Relaxed structures: Ba4Mg2In2Si3Ge

One point defect at a time was put into Ba4Mg2In2Si3Ge: Ge-on-Mg antisite (next to 1 Ge and 2 Si); In vacancy; Mg interstitial. The perfect cell has 24 atoms. Its lattice was held, and the atoms relaxed.

A neutral Ge-on-Mg antisite (next to 1 Ge and 2 Si) in Ba4Mg2In2Si3Ge (Fmm2), 24-atom cell, relaxed in PBEsol:
24
Lattice="0 0 -9.1423 7.9133 4.9388 0 7.9133 -4.9388 0" pbc="T T T"
In 5.225 -2.736 -6.904
Si 10.56 -2.55 -6.867
Ba 0.039 -0.018 -6.929
Ba 7.888 0.029 -6.887
Si 10.473 2.409 -6.928
In 5.276 2.777 -6.868
Mg 9.26 -2.557 -4.574
Ge 6.574 -2.328 -4.574
Ba 11.81 -0.033 -4.574
Ba 4.053 0.059 -4.574
Si 6.596 2.363 -4.574
Mg 9.22 2.554 -4.574
Si 10.56 -2.55 -2.282
Ba 7.888 0.029 -2.262
In 5.276 2.777 -2.28
In 5.225 -2.736 -2.245
Ba 0.039 -0.018 -2.22
Si 10.473 2.409 -2.221
Mg 9.267 -2.567 -0.003
Si 6.612 -2.379 -0.003
Ba 4.009 -0.019 -0.003
Ba 11.67 0.034 -0.003
Ge 6.735 2.18 -0.003
Ge 9.299 2.834 -0.003

A neutral In vacancy in Ba4Mg2In2Si3Ge (Fmm2), 24-atom cell, relaxed in PBEsol:
23
Lattice="0 0 -9.1423 7.9133 4.9388 0 7.9133 -4.9388 0" pbc="T T T"
Si 6.556 -2.469 -9.12
Mg 9.307 2.469 -9.107
In 5.168 -2.469 -6.877
Si 10.569 -2.469 -6.854
Ba 0.018 0.01 -6.851
Ba 7.931 -0.01 -6.851
Si 10.544 2.469 -6.859
In 5.348 2.469 -6.848
Ge 6.577 -2.469 -4.584
Si 6.643 2.469 -4.58
Mg 9.308 2.469 -4.612
Mg 9.224 -2.469 -4.514
Ba 11.955 -0.184 -4.456
Ba 4.042 0.184 -4.456
In 5.229 -2.469 -2.259
Si 10.476 -2.469 -2.275
Ba 7.783 0.169 -2.288
Si 10.547 2.469 -2.286
Ba 7.783 4.769 -2.288
Ba 11.937 -0.187 -0.097
Ba 4.023 0.187 -0.097
Mg 9.19 -2.469 -0.05
Ge 6.617 2.469 -0.045

A neutral Mg interstitial in Ba4Mg2In2Si3Ge (Fmm2), 24-atom cell, relaxed in PBEsol:
25
Lattice="0 0 -9.1423 7.9133 4.9388 0 7.9133 -4.9388 0" pbc="T T T"
Si 6.594 -2.446 -9.099
Ba 3.822 0.088 -9.111
Ge 6.623 2.623 -9.095
Ba 12.154 0.064 -8.674
Ba 7.977 -4.859 -6.813
Si 10.509 -2.422 -6.816
In 5.24 -1.997 -6.835
Ba 7.936 0.079 -6.813
In 5.24 2.155 -6.792
Si 10.509 2.58 -6.811
Ba 12.154 0.094 -4.953
Ge 6.623 -2.464 -4.531
Mg 9.293 -2.026 -4.478
Ba 3.822 0.07 -4.516
Mg 9.259 2.195 -4.477
Si 6.594 2.605 -4.528
In 5.125 2.937 -2.264
Ba 7.913 -4.859 -2.242
In 5.125 -2.779 -2.22
Si 10.492 -2.654 -2.238
Ba 7.245 0.079 -2.242
Mg 10.427 0.079 -2.242
Si 10.492 2.813 -2.246
Mg 9.259 -2.036 -0.008
Mg 9.293 2.185 -0.007
